Relaxed structures: Ba2WAlO6

In Ba2WAlO6, one Al atom in 4 was replaced by Zn or Ga. All runs used one cell of 40 atoms, in which the atoms and the lattice relaxed.

Ba2WAlO6 (Fm-3m), relaxed in r2SCAN+SOC:
{"group": "Fm-3m", "cell": {"a": 7.928}, "sites": [["Al", "4a", 0, 0, 0], ["Ba", "8c", 0.25, 0.25, 0.25], ["O", "24e", 0, 0, 0.2483], ["W", "4b", 0, 0, 0.5]]}

Ba2WAlO6 (Fm-3m), relaxed in HSE06:
{"group": "Fm-3m", "cell": {"a": 7.903}, "sites": [["Al", "4a", 0, 0, 0], ["Ba", "8c", 0.25, 0.25, 0.25], ["O", "24e", 0, 0, 0.2489], ["W", "4b", 0, 0, 0.5]]}

Zn substituting for Al in Ba2WAlO6 (Fm-3m), 1 in 4, relaxed in r2SCAN:
{"group": "Pm-3m", "cell": {"a": 7.979}, "sites": [["Al", "3c", 0, 0.5, 0.5], ["Ba", "8g", 0.2513, 0.2513, 0.2513], ["O", "6e", 0, 0, 0.263], ["O", "6f", 0.2497, 0.5, 0.5], ["O", "12h", 0, 0.253, 0.5], ["W", "1b", 0.5, 0.5, 0.5], ["W", "3d", 0, 0, 0.5], ["Zn", "1a", 0, 0, 0]]}

Zn substituting for Al in Ba2WAlO6 (Fm-3m), 1 in 4, relaxed in PBEsol:
{"group": "Pm-3m", "cell": {"a": 7.937}, "sites": [["Al", "3c", 0, 0.5, 0.5], ["Ba", "8g", 0.2511, 0.2511, 0.2511], ["O", "6e", 0, 0, 0.2616], ["O", "6f", 0.2486, 0.5, 0.5], ["O", "12h", 0, 0.2524, 0.5], ["W", "1b", 0.5, 0.5, 0.5], ["W", "3d", 0, 0, 0.5], ["Zn", "1a", 0, 0, 0]]}

Zn substituting for Al in Ba2WAlO6 (Fm-3m), 1 in 4, relaxed in r2SCAN+SOC:
{"group": "Pm-3m", "cell": {"a": 7.979}, "sites": [["Al", "3c", 0, 0.5, 0.5], ["Ba", "8g", 0.251, 0.251, 0.251], ["O", "6e", 0, 0, 0.2629], ["O", "6f", 0.25, 0.5, 0.5], ["O", "12h", 0, 0.253, 0.5], ["W", "1b", 0.5, 0.5, 0.5], ["W", "3d", 0, 0, 0.5], ["Zn", "1a", 0, 0, 0]]}

Zn substituting for Al in Ba2WAlO6 (Fm-3m), 1 in 4, relaxed in HSE06:
{"group": "Pm-3m", "cell": {"a": 7.961}, "sites": [["Al", "3c", 0, 0.5, 0.5], ["Ba", "8g", 0.2512, 0.2512, 0.2512], ["O", "6e", 0, 0, 0.264], ["O", "6f", 0.2524, 0.5, 0.5], ["O", "12h", 0, 0.2534, 0.5], ["W", "1b", 0.5, 0.5, 0.5], ["W", "3d", 0, 0, 0.5], ["Zn", "1a", 0, 0, 0]]}

Ga substituting for Al in Ba2WAlO6 (Fm-3m), 1 in 4, relaxed in r2SCAN:
{"group": "Pm-3m", "cell": {"a": 7.951}, "sites": [["Al", "3c", 0, 0.5, 0.5], ["Ba", "8g", 0.2511, 0.2511, 0.2511], ["Ga", "1a", 0, 0, 0], ["O", "6e", 0, 0, 0.2528], ["O", "6f", 0.2482, 0.5, 0.5], ["O", "12h", 0, 0.2519, 0.5], ["W", "1b", 0.5, 0.5, 0.5], ["W", "3d", 0, 0, 0.5]]}

Ga substituting for Al in Ba2WAlO6 (Fm-3m), 1 in 4, relaxed in PBEsol:
{"group": "Pm-3m", "cell": {"a": 7.912}, "sites": [["Al", "3c", 0, 0.5, 0.5], ["Ba", "8g", 0.2511, 0.2511, 0.2511], ["Ga", "1a", 0, 0, 0], ["O", "6e", 0, 0, 0.2524], ["O", "6f", 0.248, 0.5, 0.5], ["O", "12h", 0, 0.2519, 0.5], ["W", "1b", 0.5, 0.5, 0.5], ["W", "3d", 0, 0, 0.5]]}

Ga substituting for Al in Ba2WAlO6 (Fm-3m), 1 in 4, relaxed in r2SCAN+SOC:
{"group": "Pm-3m", "cell": {"a": 7.952}, "sites": [["Al", "3c", 0, 0.5, 0.5], ["Ba", "8g", 0.251, 0.251, 0.251], ["Ga", "1a", 0, 0, 0], ["O", "6e", 0, 0, 0.2527], ["O", "6f", 0.2482, 0.5, 0.5], ["O", "12h", 0, 0.2518, 0.5], ["W", "1b", 0.5, 0.5, 0.5], ["W", "3d", 0, 0, 0.5]]}

Ga substituting for Al in Ba2WAlO6 (Fm-3m), 1 in 4, relaxed in HSE06 (doubtful: the cells may differ in a second way, such as a distortion that only some of them made, so their differences needn't come from the stated change):
{"group": "Pm-3m", "cell": {"a": 7.936}, "sites": [["Al", "3c", 0, 0.5, 0.5], ["Ba", "8g", 0.2528, 0.2528, 0.2528], ["Ga", "1a", 0, 0, 0], ["O", "6e", 0, 0, 0.2561], ["O", "6f", 0.253, 0.5, 0.5], ["O", "12h", 0, 0.2548, 0.5], ["W", "1b", 0.5, 0.5, 0.5], ["W", "3d", 0, 0, 0.5]]}
